Relaxed structures: AlP

Films of AlP with (10-10) faces were cut to different thicknesses. Each has the bulk's composition, and bare surfaces. The in-plane lattice was held at the bulk's, and all atoms relaxed.

The (10-10) surface of AlP (P63mc), 10.0 Å film, relaxed in PBEsol (GPAW):
12
Lattice="3.8655 0 0 0 6.3452 0 0 0 20.8118" pbc="T T F"
P 1.933 2.444 6.289
Al 1.933 0.319 7.051
Al 0 3.03 7.514
P 0 5.464 7.62
P 0 2.308 9.807
Al 0 6.264 9.892
Al 1.933 3.092 10.92
P 1.933 5.48 11.005
P 1.933 2.291 13.192
Al 1.933 6.203 13.297
Al 0 3.491 13.761
P 0 5.617 14.522
